Relaxed structures: Cu3AgI4

The amount of Te in Cu3AgI4 was varied, by putting it in place of one I atom in cells of 32, 16 and 8 atoms. In each cell the atoms and the lattice relaxed.

Cu3AgI4 (P-43m), relaxed in SCAN (GPAW):
{"group": "P-43m", "cell": {"a": 6.161}, "sites": [["Ag", "1b", 0.5, 0.5, 0.5], ["Cu", "3d", 0, 0, 0.5], ["I", "4e", 0.2375, 0.2375, 0.7625]]}

Te substituting for I in Cu3AgI4 (P-43m), 6.25% Te, relaxed in PBEsol (Quantum ESPRESSO) (doubtful):
{"group": "R3m", "cell": {"a": 17.101, "c": 10.484}, "sites": [["Ag", "3a", 0, 0, 0.7609], ["Ag", "9b", 0.0012, 0.5006, 0.7496], ["Cu", "9b", 0.0828, 0.1656, 0.4168], ["Cu", "9b", 0.1614, 0.0807, 0.0802], ["Cu", "18c", 0.0003, 0.2497, 0.7499], ["I", "9b", 0.0003, 0.5002, 0.0121], ["I", "9b", 0.0868, 0.1735, 0.662], ["I", "9b", 0.1595, 0.0798, 0.3295], ["I", "18c", 0.0877, 0.4121, 0.6626], ["Te", "3a", 0, 0, 0.0134]]}

Te substituting for I in Cu3AgI4 (P-43m), 12.5% Te, relaxed in PBEsol (Quantum ESPRESSO) (doubtful):
{"group": "R3m", "cell": {"a": 8.55, "c": 20.958}, "sites": [["Ag", "3a", 0, 0, 0.1195], ["Ag", "3a", 0, 0, 0.6262], ["Cu", "9b", 0.0099, 0.505, 0.6264], ["Cu", "9b", 0.1681, 0.3362, 0.4583], ["I", "3a", 0, 0, 0.4943], ["I", "9b", 0.0133, 0.5066, 0.5023], ["I", "9b", 0.018, 0.509, 0.0019], ["Te", "3a", 0, 0, 0.9931]]}

Te substituting for I in Cu3AgI4 (P-43m), 25% Te, relaxed in PBEsol (Quantum ESPRESSO) (doubtful):
{"group": "R3m", "cell": {"a": 8.548, "c": 10.373}, "sites": [["Ag", "3a", 0, 0, 0.7566], ["Cu", "9b", 0.0086, 0.5043, 0.7465], ["I", "9b", 0.0158, 0.5079, 0.9968], ["Te", "3a", 0, 0, 0.0135]]}

Te substituting for I in Cu3AgI4 (P-43m), 25% Te, relaxed in SCAN (GPAW):
{"group": "R3m", "cell": {"a": 8.638, "c": 10.578}, "sites": [["Ag", "3a", 0, 0, 0.7666], ["Cu", "9b", 0.0156, 0.5078, 0.7444], ["I", "9b", 0.0144, 0.5072, 0.9953], ["Te", "3a", 0, 0, 0.0145]]}
